Relaxed structures: C6H8N2O2

Hydrostatic pressure was applied to C6H8N2O2. The atoms and the lattice relaxed at each pressure.

C6H8N2O2 (P21/c), relaxed in rVV10 (our DFT code):
{"group": "P2_1/c", "cell": {"a": 4.006, "b": 8.917, "c": 8.722, "beta": 101.5}, "sites": [["C", "4e", 0.3119, 0.5916, 0.8922], ["C", "4e", 0.3666, 0.1832, 0.9802], ["C", "4e", 0.4374, 0.1532, 0.4934], ["H", "4e", 0.1055, 0.1583, 0.9939], ["H", "4e", 0.1524, 0.6618, 0.8047], ["H", "4e", 0.3902, 0.1421, 0.864], ["H", "4e", 0.4554, 0.6231, 0.4291], ["N", "4e", 0.2442, 0.0591, 0.3844], ["O", "4e", 0.0005, 0.613, 0.2234]]}

C6H8N2O2 (P21/c), relaxed in r2SCAN+rVV10 (our DFT code):
{"group": "P2_1/c", "cell": {"a": 3.88, "b": 8.858, "c": 8.872, "beta": 101.4}, "sites": [["C", "4e", 0.3151, 0.5918, 0.8931], ["C", "4e", 0.3542, 0.1843, 0.9791], ["C", "4e", 0.4313, 0.1524, 0.4929], ["H", "4e", 0.0796, 0.1617, 0.9832], ["H", "4e", 0.1575, 0.6626, 0.8062], ["H", "4e", 0.396, 0.1424, 0.8681], ["H", "4e", 0.4781, 0.6237, 0.4278], ["N", "4e", 0.2423, 0.0582, 0.3847], ["O", "4e", 0.001, 0.6112, 0.2221]]}

C6H8N2O2 (P21/c), relaxed in HSE06+D3(BJ) (our DFT code):
{"group": "P2_1/c", "cell": {"a": 4.077, "b": 8.902, "c": 8.872, "beta": 103.12}, "sites": [["C", "4e", 0.3115, 0.5894, 0.8936], ["C", "4e", 0.3702, 0.1861, 0.9815], ["C", "4e", 0.4392, 0.1513, 0.4934], ["H", "4e", 0.115, 0.1621, 0.9932], ["H", "4e", 0.1526, 0.6589, 0.8067], ["H", "4e", 0.3902, 0.1446, 0.8682], ["H", "4e", 0.4527, 0.627, 0.428], ["N", "4e", 0.2467, 0.0595, 0.3858], ["O", "4e", 0.0092, 0.1132, 0.2805]]}

C6H8N2O2 (P21/c), relaxed in LDA (CP2K) (doubtful: it relaxed to a cell whose proportions differ from the given one's by over 8%):
{"group": "P2_1/c", "cell": {"a": 4.065, "b": 8.714, "c": 8.143, "beta": 101.84}, "sites": [["C", "4e", 0.3057, 0.5919, 0.8883], ["C", "4e", 0.3644, 0.1808, 0.987], ["C", "4e", 0.436, 0.1546, 0.4967], ["H", "4e", 0.1185, 0.1552, 0.0188], ["H", "4e", 0.141, 0.6657, 0.7973], ["H", "4e", 0.3549, 0.1372, 0.8589], ["H", "4e", 0.4411, 0.6189, 0.4237], ["N", "4e", 0.2359, 0.0601, 0.3843], ["O", "4e", 0.0152, 0.6155, 0.2218]]}

C6H8N2O2 (P21/c), at 2 GPa, relaxed in r2SCAN+D3(BJ) (our DFT code):
{"group": "P2_1/c", "cell": {"a": 3.714, "b": 8.695, "c": 8.653, "beta": 100.22}, "sites": [["C", "4e", 0.3193, 0.5959, 0.8916], ["C", "4e", 0.3389, 0.1804, 0.9723], ["C", "4e", 0.4234, 0.1545, 0.4897], ["H", "4e", 0.0507, 0.1583, 0.9729], ["H", "4e", 0.1635, 0.6704, 0.8043], ["H", "4e", 0.3939, 0.1385, 0.8599], ["H", "4e", 0.4985, 0.6172, 0.432], ["N", "4e", 0.2389, 0.0561, 0.3802], ["O", "4e", 0.0088, 0.6072, 0.2307]]}

C6H8N2O2 (P21/c), at 2 GPa, relaxed in rVV10 (our DFT code):
{"group": "P2_1/c", "cell": {"a": 3.741, "b": 8.762, "c": 8.63, "beta": 99.94}, "sites": [["C", "4e", 0.3166, 0.5956, 0.8911], ["C", "4e", 0.3515, 0.1794, 0.9715], ["C", "4e", 0.4296, 0.1551, 0.4892], ["H", "4e", 0.0662, 0.1545, 0.9759], ["H", "4e", 0.1585, 0.6696, 0.8036], ["H", "4e", 0.4021, 0.1386, 0.8568], ["H", "4e", 0.479, 0.6167, 0.4338], ["N", "4e", 0.2416, 0.057, 0.3793], ["O", "4e", 0.0067, 0.6091, 0.2333]]}

C6H8N2O2 (P21/c), at 2 GPa, relaxed in r2SCAN+rVV10 (our DFT code):
{"group": "P2_1/c", "cell": {"a": 3.697, "b": 8.686, "c": 8.632, "beta": 99.98}, "sites": [["C", "4e", 0.3193, 0.5961, 0.8914], ["C", "4e", 0.3371, 0.18, 0.9725], ["C", "4e", 0.4223, 0.1546, 0.4899], ["H", "4e", 0.0472, 0.1579, 0.9728], ["H", "4e", 0.1632, 0.6708, 0.804], ["H", "4e", 0.3939, 0.138, 0.8598], ["H", "4e", 0.4992, 0.1167, 0.0686], ["N", "4e", 0.2379, 0.056, 0.3803], ["O", "4e", 0.011, 0.6071, 0.2306]]}

C6H8N2O2 (P21/c), at 2 GPa, relaxed in HSE06+D3(BJ) (our DFT code):
{"group": "P2_1/c", "cell": {"a": 3.772, "b": 8.691, "c": 8.678, "beta": 101.09}, "sites": [["C", "4e", 0.3178, 0.5947, 0.8917], ["C", "4e", 0.3446, 0.181, 0.9733], ["C", "4e", 0.426, 0.1538, 0.4897], ["H", "4e", 0.0624, 0.1585, 0.9762], ["H", "4e", 0.162, 0.669, 0.8041], ["H", "4e", 0.3914, 0.1391, 0.8605], ["H", "4e", 0.4881, 0.6183, 0.4317], ["N", "4e", 0.2404, 0.0567, 0.3806], ["O", "4e", 0.0048, 0.6082, 0.2295]]}

C6H8N2O2 (P21/c), at 4 GPa, relaxed in r2SCAN+D3(BJ) (our DFT code):
{"group": "P2_1/c", "cell": {"a": 3.606, "b": 8.591, "c": 8.493, "beta": 99.31}, "sites": [["C", "4e", 0.3208, 0.5979, 0.8902], ["C", "4e", 0.3305, 0.1777, 0.9697], ["C", "4e", 0.4189, 0.1558, 0.4887], ["H", "4e", 0.0339, 0.1554, 0.9696], ["H", "4e", 0.165, 0.6744, 0.8024], ["H", "4e", 0.3919, 0.1359, 0.8555], ["H", "4e", 0.4923, 0.1132, 0.0667], ["N", "4e", 0.2362, 0.0554, 0.378], ["O", "4e", 0.0154, 0.606, 0.2349]]}

C6H8N2O2 (P21/c), at 4 GPa, relaxed in rVV10 (our DFT code):
{"group": "P2_1/c", "cell": {"a": 3.619, "b": 8.655, "c": 8.524, "beta": 99.16}, "sites": [["C", "4e", 0.3198, 0.5981, 0.89], ["C", "4e", 0.3383, 0.177, 0.9684], ["C", "4e", 0.4228, 0.1563, 0.4878], ["H", "4e", 0.042, 0.153, 0.9694], ["H", "4e", 0.1629, 0.6745, 0.8023], ["H", "4e", 0.3997, 0.1357, 0.8535], ["H", "4e", 0.4971, 0.6128, 0.4349], ["N", "4e", 0.2386, 0.0557, 0.3769], ["O", "4e", 0.0134, 0.6068, 0.2379]]}

C6H8N2O2 (P21/c), at 4 GPa, relaxed in r2SCAN+rVV10 (our DFT code):
{"group": "P2_1/c", "cell": {"a": 3.59, "b": 8.584, "c": 8.494, "beta": 99.17}, "sites": [["C", "4e", 0.3213, 0.5981, 0.8901], ["C", "4e", 0.3282, 0.1774, 0.9696], ["C", "4e", 0.4176, 0.1559, 0.4887], ["H", "4e", 0.0294, 0.1554, 0.9685], ["H", "4e", 0.1654, 0.6749, 0.8022], ["H", "4e", 0.3927, 0.1353, 0.8558], ["H", "4e", 0.4882, 0.1127, 0.0673], ["N", "4e", 0.2356, 0.0552, 0.378], ["O", "4e", 0.0165, 0.6058, 0.2351]]}

C6H8N2O2 (P21/c), at 4 GPa, relaxed in HSE06+D3(BJ) (our DFT code):
{"group": "P2_1/c", "cell": {"a": 3.642, "b": 8.578, "c": 8.505, "beta": 99.99}, "sites": [["C", "4e", 0.3196, 0.597, 0.8902], ["C", "4e", 0.3344, 0.1781, 0.9703], ["C", "4e", 0.4207, 0.1553, 0.4885], ["H", "4e", 0.0415, 0.1557, 0.9717], ["H", "4e", 0.164, 0.6736, 0.8021], ["H", "4e", 0.3903, 0.1361, 0.8559], ["H", "4e", 0.4995, 0.1139, 0.067], ["N", "4e", 0.2371, 0.0558, 0.3782], ["O", "4e", 0.0125, 0.6067, 0.234]]}

C6H8N2O2 (P21/c), at 8 GPa, relaxed in r2SCAN+D3(BJ) (our DFT code) (doubtful):
{"group": "P2_1/c", "cell": {"a": 3.459, "b": 8.45, "c": 8.31, "beta": 98.28}, "sites": [["C", "4e", 0.3185, 0.1742, 0.9661], ["C", "4e", 0.323, 0.6005, 0.8882], ["C", "4e", 0.4127, 0.1576, 0.4872], ["H", "4e", 0.0093, 0.1521, 0.9635], ["H", "4e", 0.1668, 0.6797, 0.7999], ["H", "4e", 0.3911, 0.1323, 0.8504], ["H", "4e", 0.4769, 0.108, 0.0653], ["N", "4e", 0.233, 0.0545, 0.375], ["O", "4e", 0.023, 0.6047, 0.2409]]}

C6H8N2O2 (P21/c), at 8 GPa, relaxed in rVV10 (our DFT code):
{"group": "P2_1/c", "cell": {"a": 3.467, "b": 8.52, "c": 8.362, "beta": 98.17}, "sites": [["C", "4e", 0.3219, 0.6008, 0.8885], ["C", "4e", 0.3265, 0.1739, 0.9643], ["C", "4e", 0.4168, 0.158, 0.4859], ["H", "4e", 0.0167, 0.1501, 0.9621], ["H", "4e", 0.1645, 0.68, 0.8006], ["H", "4e", 0.4005, 0.1323, 0.8485], ["H", "4e", 0.487, 0.108, 0.0635], ["N", "4e", 0.2356, 0.0546, 0.3738], ["O", "4e", 0.0201, 0.6051, 0.2442]]}

C6H8N2O2 (P21/c), at 8 GPa, relaxed in r2SCAN+rVV10 (our DFT code):
{"group": "P2_1/c", "cell": {"a": 3.452, "b": 8.447, "c": 8.305, "beta": 98.16}, "sites": [["C", "4e", 0.3173, 0.1741, 0.9663], ["C", "4e", 0.323, 0.6006, 0.8882], ["C", "4e", 0.4119, 0.1576, 0.4874], ["H", "4e", 0.0069, 0.1519, 0.9636], ["H", "4e", 0.1665, 0.6799, 0.7998], ["H", "4e", 0.391, 0.132, 0.8505], ["H", "4e", 0.4754, 0.1077, 0.0659], ["N", "4e", 0.2323, 0.0545, 0.3751], ["O", "4e", 0.0245, 0.6047, 0.2407]]}

C6H8N2O2 (P21/c), at 8 GPa, relaxed in HSE06+D3(BJ) (our DFT code):
{"group": "P2_1/c", "cell": {"a": 3.458, "b": 8.43, "c": 8.349, "beta": 98.76}, "sites": [["C", "4e", 0.3214, 0.1744, 0.9652], ["C", "4e", 0.3225, 0.6, 0.8886], ["C", "4e", 0.4143, 0.1572, 0.4863], ["H", "4e", 0.0123, 0.1522, 0.9631], ["H", "4e", 0.167, 0.6797, 0.8003], ["H", "4e", 0.392, 0.1325, 0.8501], ["H", "4e", 0.4822, 0.1082, 0.0642], ["N", "4e", 0.2346, 0.0547, 0.3746], ["O", "4e", 0.0183, 0.6051, 0.2412]]}

C6H8N2O2 (P21/c), at 8 GPa, relaxed in LDA (CP2K):
{"group": "P2_1/c", "cell": {"a": 3.404, "b": 8.388, "c": 8.118, "beta": 98.19}, "sites": [["C", "4e", 0.3156, 0.6011, 0.8867], ["C", "4e", 0.3229, 0.1734, 0.9649], ["C", "4e", 0.4147, 0.1584, 0.4867], ["H", "4e", 0.0069, 0.1487, 0.9655], ["H", "4e", 0.1522, 0.6845, 0.7978], ["H", "4e", 0.3903, 0.1308, 0.8438], ["H", "4e", 0.4909, 0.1054, 0.0661], ["N", "4e", 0.2268, 0.055, 0.3732], ["O", "4e", 0.0364, 0.6068, 0.2436]]}
